Crystal record: MgCu2GeTe4 (I-4)

MgCu2GeTe4 was modelled from MgCu2SnTe4 (I-4; itself made from Cu2ZnSnS4 by substitution) by replacing Sn by Ge.

PBE: plane-wave DFT (VASP), gave the structure
PET-MAD-S 1.6: machine-learned potential, relaxed for itself

Computing times, on virtual CPUs of a shared server
Method | k-points | One run
PBE (VASP) | 9×9×9 | 4.2 min on 8 CPUs
PET-MAD-S 1.6 | n/a | under 1 s on 1 CPU
One run is the wall time to compute the 8-atom cell from scratch, at fixed geometry with those k-points, plus any analysis of its bands, orbitals and charges, which differs between methods.

The crystal is tetragonal (I-4). Its primitive cell in JSON:
{"lattice_angstrom": [[-3.0814, 3.0814, 6.1763], [3.0814, -3.0814, 6.1763], [3.0814, 3.0814, -6.1763]], "species": ["Mg", "Cu", "Cu", "Ge", "Te", "Te", "Te", "Te"], "fractional": [[0.75, 0.25, 0.5], [0.0, 0.0, 0.0], [0.25, 0.75, 0.5], [0.5, 0.5, 0.0], [0.353, 0.3825, 0.4905], [0.892, 0.8625, 0.5095], [0.1375, 0.647, 0.0295], [0.6175, 0.108, 0.9705]]}

Mg has 4 Te at 2.79 Å; Cu has 4 Te at 2.59 to 2.62 Å; Ge has 4 Te at 2.69 Å.

At 0 K, PET-MAD-S 1.6 finds no imaginary vibration in a supercell of 64 atoms.

Formation energy (eV/atom): PBE gives −0.268, PET-MAD-S 1.6 gives −0.343
Volume per atom (Å³): PBE gives 29.32, PET-MAD-S 1.6 gives 28.46
Bulk modulus (GPa): PET-MAD-S 1.6 gives 48

It has no band gap in PBE.